LaPdNiSb2 (P4/nmm)

The starting structure is a calculated one from the Open Quantum Materials Database.

Method
r2SCAN: meta-GGA DFT (our DFT code), gave the structure
HSE06: hybrid DFT (our DFT code), at the r2SCAN geometry
PBEsol: plane-wave DFT (our DFT code), relaxed for itself
PET-OMat-S: machine-learned potential, relaxed for itself

Computing times, on virtual CPUs of a shared AMD EPYC server
Method | k-points | One run
r2SCAN (our DFT code) | 7×7×3 | 45 s on 1 CPU
r2SCAN (VASP) | 7×7×3 | not given
PBEsol (our DFT code) | 7×7×3 | 33 s on 1 CPU
r2SCAN+rVV10 (our DFT code) | 7×7×3 | 32 s on 1 CPU
HSE06 (our DFT code) | 7×7×3 | 52 s on 6 CPUs
PET-OMat-S | n/a | under 1 s on 1 CPU
PBEsol+DMFT (w2dynamics) | 8×8×4 | not given
One run is the wall time to compute the 10-atom cell from scratch, at fixed geometry with those k-points, plus any analysis of its bands, orbitals and charges, which differs between methods. DMFT's k-points and times are for primitive cells, which can have fewer atoms, and one run covers its bands and all the iterations of its loop.

The properties listed below are for a state with no moment on Ni. HSE06 tends to make a metal's bands too wide and its moments too large, so a GGA is often nearer to measurement. The density of states is a broadened average over interpolated bands, and can be 20% or more from the value at the Fermi level itself.

Properties
Formation energy (eV/atom): r2SCAN gives −0.880, PBEsol gives −0.849, PET-OMat-S gives −0.816
Volume per atom (Å³): r2SCAN gives 21.42, PBEsol gives 20.78, PET-OMat-S gives 21.63
Bulk modulus (GPa): PBEsol gives 110, PET-OMat-S gives 94
Density of states at E_F (states/eV per atom): r2SCAN gives 0.38, HSE06 gives 0.31, PBEsol gives 0.40
Highest phonon at Γ (cm⁻¹): PBEsol gives 242, PET-OMat-S gives 225

It has no band gap in r2SCAN. It has none in HSE06 either. Dynamical mean-field theory (PBEsol+DMFT in w2dynamics; U = 8.5 eV and J = 0.93 eV on Ni d; a static U of 2 eV on Sb p; no 4f states) describes the paramagnet at 600 K. Such results depend on U and J, and some true Mott insulators stay metals. The paramagnet is a Fermi liquid. It has a mass enhancement of 1.1 and no large unscreened d moment.

Stability
At 0 K, PET-OMat-S finds no imaginary vibration in a supercell of 40 atoms.

Structure
{"space_group": "P4/nmm (No. 129, origin choice 1)", "abc_angstrom": [4.607, 4.607, 10.091], "angles": [90, 90, 90], "sites": [["Ni", "2c", 0, 0.5, 0.3889], ["Pd", "2a", 0, 0, 0], ["Sb", "2b", 0, 0, 0.5], ["Sb", "2c", 0, 0.5, 0.1404], ["La", "2c", 0.5, 0, 0.2482]]}